Cubic Rb2AgMnF6 from first principles

The starting structure is Materials Project mp-1110606.

VASP relaxed the atoms and the lattice in PBE+U, with PBE PAW potentials (F, Mn_pv, Rb_sv, Ag), a 520 eV cutoff, Gaussian smearing of 0.05 eV, U = 3.9 eV on Mn d and 5×5×5 k-points along the computed cell's own vectors. r2SCAN was run once at that geometry, with no U, from the same starting spins. The spins are collinear and spin–orbit coupling is left out, so no moment has an orbital part. An atom's moment is the part within a sphere round it, so the atoms' moments needn't add up to the cell's. In a test, such moments on V to Ni lay typically 0.2 to 0.4 μB from measured ordered moments. In a test, a search of spin orders like the one below ended with antiparallel spins for three in four known antiferromagnets, and with parallel ones for seven in eight ferromagnets.

Computing times, on virtual CPUs of a shared Intel Xeon server
Method | k-points | Work | Runs | Total CPU time
PBE+U (VASP) | 5×5×5 | 1 cell of 10 atoms, relaxed | 7 | 2.9 h
r2SCAN (VASP) | 5×5×5 | 1 cell of 10 atoms, fixed geometry | 1 | 14 min
A total includes any relaxation, mostly from another method's geometry, and further runs for band edges, spin states, other properties or references, whose cells and meshes can differ.

A machine-learned potential finds that the relaxed structure, once disturbed, distorts and gains about 8 meV per atom or more. In a metal, r2SCAN tends to overstate moments. The PBE+U formation energy is against the pure elements, each relaxed by the same method but with no U on Mn. It includes the fitted corrections of Wang et al. (2021) that the Materials Project uses: −0.462 eV for each F and −1.668 eV for each Mn. In a test on known compounds, such values lay typically 0.05 eV per atom from measured enthalpies, and over 0.18 in one case of ten. It doesn't show whether the crystal is stable against other compounds.

The crystal is cubic (Fm-3m). Its 10-atom cell in JSON:
{"lattice_angstrom": [[0.0, 4.3743, 4.3743], [4.3743, 0.0, 4.3743], [4.3743, 4.3743, 0.0]], "species": ["F", "F", "F", "F", "F", "F", "Mn", "Rb", "Rb", "Ag"], "fractional": [[0.2315, 0.2315, 0.7685], [0.2315, 0.7685, 0.7685], [0.7685, 0.7685, 0.2315], [0.2315, 0.7685, 0.2315], [0.7685, 0.2315, 0.7685], [0.7685, 0.2315, 0.2315], [0.0, 0.0, 0.0], [0.25, 0.25, 0.25], [0.75, 0.75, 0.75], [0.5, 0.5, 0.5]]}

Spin moments in μB, in the same order of atoms:
PBE+U: −0.03 −0.03 −0.03 −0.03 −0.03 −0.03 4.23 0.00 0.00 −0.22
r2SCAN: 0.00 0.00 0.00 0.00 0.00 0.00 4.03 0.00 0.00 −0.17

Net spin moment of the 10-atom cell: PBE+U gives 4.00 μB, r2SCAN gives 4.00 μB
Formation energy: PBE+U gives −2.625 eV/atom
Volume: PBE+U gives 16.74 Å³ per atom

In PBE+U the state given has parallel spins, and no gap or one of under 0.1 eV. Its spins started with sizes of 5 μB on Mn. The crystal was first relaxed from a start with parallel spins, and two other patterns of signs were then tried at that geometry. The first state is the one given. The nearest other had antiparallel spins that cancel, and lay 78 meV per atom of Mn above it. An order that wasn't tried may lie lower. The relaxation kept the symmetry of the atoms and their starting spins. Any distortions of under 0.02 Å were then averaged out.